Relaxed structures: ScNi2Si2

In ScNi2Si2, a fraction x of the Sc atoms was replaced by Zr. Every composition used one cell of 10 atoms with 2 of these sites, and the atoms and the lattice relaxed.

ZrScNi4Si4 (Cmmm), relaxed in LDA (Quantum ESPRESSO):
{"group": "Cmmm", "cell": {"a": 5.246, "b": 9.523, "c": 5.251}, "sites": [["Ni", "8m", 0.25, 0.25, 0.2488], ["Sc", "2c", 0, 0.5, 0.5], ["Si", "4i", 0, 0.3799, 0], ["Si", "4j", 0, 0.1204, 0.5], ["Zr", "2a", 0, 0, 0]]}

ZrNi2Si2 (Fmmm), relaxed in LDA (Quantum ESPRESSO):
{"group": "Fmmm", "cell": {"a": 5.238, "b": 5.239, "c": 9.542}, "sites": [["Ni", "8f", 0.25, 0.25, 0.25], ["Si", "8i", 0, 0, 0.3794], ["Zr", "4a", 0, 0, 0]]}
